Relaxed structures: NbVS4

In NbVS4, every Nb atom was replaced by Mo, Ta or W. Each began in the structure of NbVS4, and the atoms and the lattice relaxed within its symmetry.

NbVS4 (C2/m), spin-polarized, relaxed in rVV10:
{"group": "C2/m", "cell": {"a": 24.575, "b": 3.313, "c": 5.721, "beta": 103.39}, "sites": [["Nb", "4i", 0.1248, 0.5, 0.6255], ["S", "4i", 0.0595, 0, 0.7365], ["S", "4i", 0.0619, 0.5, 0.22], ["S", "4i", 0.1883, 0.5, 0.3467], ["S", "4i", 0.1898, 0, 0.8655], ["V", "4i", 0.125, 0, 0.1247]]}

NbVS4 (C2/m), spin-polarized, relaxed in HSE06+D3(BJ):
{"group": "C2/m", "cell": {"a": 23.886, "b": 3.225, "c": 5.554, "beta": 103.4}, "sites": [["Nb", "4i", 0.1248, 0.5, 0.6226], ["S", "4i", 0.0584, 0, 0.3815], ["S", "4i", 0.061, 0.5, 0.9004], ["S", "4i", 0.1894, 0.5, 0.0276], ["S", "4i", 0.1911, 0, 0.5144], ["V", "4i", 0.1251, 0, 0.1228]]}

VMoS4 (C2/m), relaxed in rVV10:
{"group": "C2/m", "cell": {"a": 24.449, "b": 3.22, "c": 5.596, "beta": 103.19}, "sites": [["Mo", "4i", 0.1249, 0.5, 0.6254], ["S", "4i", 0.0605, 0, 0.3869], ["S", "4i", 0.0619, 0.5, 0.9018], ["S", "4i", 0.1883, 0.5, 0.0272], ["S", "4i", 0.189, 0, 0.5151], ["V", "4i", 0.125, 0, 0.1223]]}

VMoS4 (C2/m), relaxed in r2SCAN+D3(BJ):
{"group": "C2/m", "cell": {"a": 24.267, "b": 3.172, "c": 5.514, "beta": 103.1}, "sites": [["Mo", "4i", 0.1249, 0.5, 0.626], ["S", "4i", 0.0611, 0, 0.3873], ["S", "4i", 0.0623, 0.5, 0.9024], ["S", "4i", 0.1879, 0.5, 0.027], ["S", "4i", 0.1885, 0, 0.5143], ["V", "4i", 0.125, 0, 0.1214]]}

VMoS4 (C2/m), relaxed in HSE06+D3(BJ):
{"group": "C2/m", "cell": {"a": 23.268, "b": 3.115, "c": 5.408, "beta": 103.42}, "sites": [["Mo", "4i", 0.1249, 0, 0.1262], ["S", "4i", 0.0586, 0.5, 0.883], ["S", "4i", 0.0598, 0, 0.4002], ["S", "4i", 0.1907, 0, 0.5298], ["S", "4i", 0.1908, 0.5, 0.0148], ["V", "4i", 0.1251, 0.5, 0.6195]]}

TaVS4 (C2/m), spin-polarized, relaxed in r2SCAN+D3(BJ):
{"group": "C2/m", "cell": {"a": 24.795, "b": 3.273, "c": 5.645, "beta": 103.15}, "sites": [["S", "4i", 0.0612, 0, 0.7359], ["S", "4i", 0.063, 0.5, 0.2248], ["S", "4i", 0.1873, 0.5, 0.3496], ["S", "4i", 0.1884, 0, 0.8626], ["Ta", "4i", 0.1249, 0.5, 0.6247], ["V", "4i", 0.1251, 0, 0.1271]]}

TaVS4 (C2/m), spin-polarized, relaxed in HSE06+D3(BJ):
{"group": "C2/m", "cell": {"a": 23.966, "b": 3.235, "c": 5.57, "beta": 103.44}, "sites": [["S", "4i", 0.0588, 0, 0.3825], ["S", "4i", 0.061, 0.5, 0.8981], ["S", "4i", 0.1892, 0.5, 0.0255], ["S", "4i", 0.1906, 0, 0.5149], ["Ta", "4i", 0.1247, 0.5, 0.623], ["V", "4i", 0.1251, 0, 0.1219]]}

VWS4 (C2/m), relaxed in rVV10:
{"group": "C2/m", "cell": {"a": 24.678, "b": 3.22, "c": 5.588, "beta": 103.06}, "sites": [["S", "4i", 0.0612, 0, 0.388], ["S", "4i", 0.062, 0.5, 0.9013], ["S", "4i", 0.1883, 0.5, 0.0267], ["S", "4i", 0.1885, 0, 0.5149], ["V", "4i", 0.125, 0, 0.1194], ["W", "4i", 0.1249, 0.5, 0.6282]]}

VWS4 (C2/m), relaxed in r2SCAN+D3(BJ):
{"group": "C2/m", "cell": {"a": 24.499, "b": 3.173, "c": 5.506, "beta": 102.96}, "sites": [["S", "4i", 0.0618, 0, 0.388], ["S", "4i", 0.0624, 0.5, 0.9014], ["S", "4i", 0.1878, 0.5, 0.0261], ["S", "4i", 0.1879, 0, 0.5137], ["V", "4i", 0.125, 0, 0.118], ["W", "4i", 0.1249, 0.5, 0.6285]]}

VWS4 (C2/m), relaxed in HSE06+D3(BJ):
{"group": "C2/m", "cell": {"a": 23.524, "b": 3.122, "c": 5.399, "beta": 103.25}, "sites": [["S", "4i", 0.0593, 0, 0.3822], ["S", "4i", 0.0596, 0.5, 0.8994], ["S", "4i", 0.1901, 0, 0.5126], ["S", "4i", 0.1907, 0.5, 0.0296], ["V", "4i", 0.125, 0, 0.1144], ["W", "4i", 0.1248, 0.5, 0.6297]]}
